Relaxed structures: MgZnO2

The amount of Au in MgZnO2 was varied, by putting it in place of one Mg atom in cells of 32 and 16 atoms. In each cell the atoms and the lattice relaxed.

Au substituting for Mg in MgZnO2 (P-4m2), 12.5% Au, spin-polarized, relaxed in PBE (VASP):
32
Lattice="-6.5537 0.062 -4.6066 6.5937 -0.1021 -4.6639 0.1021 -6.5937 -4.6639" pbc="T T T"
Zn 0.087 -3.186 -11.491
O -1.482 -6.592 -10.437
O -1.581 -3.278 -10.391
O 1.757 -3.338 -10.407
Mg 1.742 -4.995 -9.307
Mg -1.585 -4.944 -9.311
O 3.398 -4.98 -8.206
O 0.085 -4.939 -8.201
O 0.082 -1.635 -8.17
O -3.107 -4.945 -8.045
O 6.489 -4.902 -7.958
Zn 0.091 -6.562 -7.038
Zn 3.351 -3.375 -6.975
Zn -3.233 -3.283 -6.974
Zn 0.048 -3.312 -7.005
Zn 0.072 -0.052 -6.911
Zn 3.322 -0.095 -6.945
O -4.76 -0.145 -5.991
O 1.689 -3.25 -5.905
O -1.493 -6.552 -5.779
O -1.57 -3.246 -5.806
O 1.695 -0.058 -5.749
Au 1.319 -5.377 -4.671
Mg -1.575 -4.875 -4.686
Mg 4.985 -1.711 -4.671
Mg 1.69 -1.727 -4.638
Mg -4.834 -1.616 -4.6
Mg -1.594 -1.634 -4.643
O 3.356 -1.724 -3.559
O -3.205 -1.611 -3.479
O 0.042 -1.624 -3.513
Zn 3.448 -0.055 -2.459

Au substituting for Mg in MgZnO2 (P-4m2), 25% Au, spin-polarized, relaxed in PBE (VASP):
16
Lattice="-3.3913 -3.3109 -4.5452 3.3913 3.3109 -4.5452 3.3913 -3.3109 4.5452" pbc="T T T"
O 1.684 0.04 -5.774
Mg 1.684 -1.652 -4.764
O 0.272 -1.652 -3.43
O 3.096 -1.652 -3.43
O 3.338 1.659 -3.445
Zn 0.069 -3.339 -2.259
Zn 3.299 -3.339 -2.259
Zn 0.069 0.035 -2.259
Zn 3.299 0.035 -2.259
O 5.075 -0.032 -1.229
O 1.684 -3.212 -1.134
O 1.684 -0.091 -1.134
Mg 5.075 -1.652 -0.047
Mg 1.684 -1.652 0.086
Au 1.684 -4.963 0.621
O 3.421 -1.652 1.1
